Relaxed structures: In2TeP

In In2TeP, one P atom in 7 was replaced by Cl or Se. All runs used one cell of 28 atoms, in which the atoms and the lattice relaxed.

In2TeP (R-3m), relaxed in LDA (CP2K):
{"group": "R-3m", "cell": {"a": 4.044, "c": 20.215}, "sites": [["In", "6c", 0, 0, 0.2622], ["P", "3a", 0, 0, 0], ["Te", "3b", 0, 0, 0.5]]}

Cl substituting for P in In2TeP (R-3m), 1 in 7, relaxed in r2SCAN (VASP):
{"group": "R-3", "cell": {"a": 10.982, "c": 20.533}, "sites": [["Cl", "3a", 0, 0, 0], ["In", "6c", 0, 0, 0.2624], ["In", "18f", 0.044, 0.8077, 0.4051], ["In", "18f", 0.0579, 0.793, 0.9255], ["P", "18f", 0.0446, 0.8074, 0.6662], ["Te", "3b", 0, 0, 0.5], ["Te", "18f", 0.0535, 0.8186, 0.1621]]}

Cl substituting for P in In2TeP (R-3m), 1 in 7, relaxed in PBE (VASP):
{"group": "R-3", "cell": {"a": 11.073, "c": 20.721}, "sites": [["Cl", "3a", 0, 0, 0], ["In", "6c", 0, 0, 0.2628], ["In", "18f", 0.044, 0.8075, 0.4051], ["In", "18f", 0.0586, 0.7931, 0.9256], ["P", "18f", 0.0443, 0.8073, 0.6661], ["Te", "3b", 0, 0, 0.5], ["Te", "18f", 0.0539, 0.8192, 0.1619]]}

Cl substituting for P in In2TeP (R-3m), 1 in 7, relaxed in LDA (CP2K):
{"group": "R-3", "cell": {"a": 10.821, "c": 20.166}, "sites": [["Cl", "3a", 0, 0, 0], ["In", "6c", 0, 0, 0.2621], ["In", "18f", 0.0447, 0.8079, 0.4053], ["In", "18f", 0.0574, 0.795, 0.9258], ["P", "18f", 0.0446, 0.8076, 0.6661], ["Te", "3b", 0, 0, 0.5], ["Te", "18f", 0.0532, 0.8183, 0.1624]]}

Se substituting for P in In2TeP (R-3m), 1 in 7, relaxed in r2SCAN (VASP):
{"group": "R-3", "cell": {"a": 10.924, "c": 20.536}, "sites": [["In", "6c", 0, 0, 0.2625], ["In", "18f", 0.0458, 0.2371, 0.4046], ["In", "18f", 0.0531, 0.2523, 0.9271], ["P", "18f", 0.0461, 0.238, 0.6664], ["Se", "3a", 0, 0, 0], ["Te", "3b", 0, 0, 0.5], ["Te", "18f", 0.0507, 0.2368, 0.1646]]}

Se substituting for P in In2TeP (R-3m), 1 in 7, relaxed in PBE (VASP):
{"group": "R-3", "cell": {"a": 11.008, "c": 20.721}, "sites": [["In", "6c", 0, 0, 0.2628], ["In", "18f", 0.0457, 0.8085, 0.4046], ["In", "18f", 0.0535, 0.8007, 0.9273], ["P", "18f", 0.0458, 0.8081, 0.6663], ["Se", "3a", 0, 0, 0], ["Te", "3b", 0, 0, 0.5], ["Te", "18f", 0.0509, 0.8143, 0.1646]]}

Se substituting for P in In2TeP (R-3m), 1 in 7, relaxed in LDA (CP2K):
{"group": "R-3", "cell": {"a": 10.764, "c": 20.219}, "sites": [["In", "6c", 0, 0, 0.2624], ["In", "18f", 0.0458, 0.8086, 0.4048], ["In", "18f", 0.0532, 0.8016, 0.927], ["P", "18f", 0.0458, 0.8081, 0.6663], ["Se", "3a", 0, 0, 0], ["Te", "3b", 0, 0, 0.5], ["Te", "18f", 0.0508, 0.814, 0.1647]]}
